Relaxed structures: Pt2IrNiSi4

In Pt2IrNiSi4, a fraction x of the Ir atoms was replaced by Ru. Every composition used one cell of 16 atoms with 2 of these sites, and the atoms and the lattice relaxed.

Pt2RuNiSi4 (Pm), relaxed in PBEsol:
{"group": "Pm", "cell": {"a": 5.409, "b": 3.4, "c": 5.996, "beta": 90.51}, "sites": [["Ni", "1a", 0.5023, 0, 0.3019], ["Pt", "1a", 0.0017, 0, 0.2013], ["Pt", "1b", 0.9967, 0.5, 0.8041], ["Ru", "1b", 0.4948, 0.5, 0.6895], ["Si", "1a", 0.1966, 0, 0.5752], ["Si", "1a", 0.6658, 0, 0.928], ["Si", "1b", 0.3375, 0.5, 0.0777], ["Si", "1b", 0.8046, 0.5, 0.4224]]}
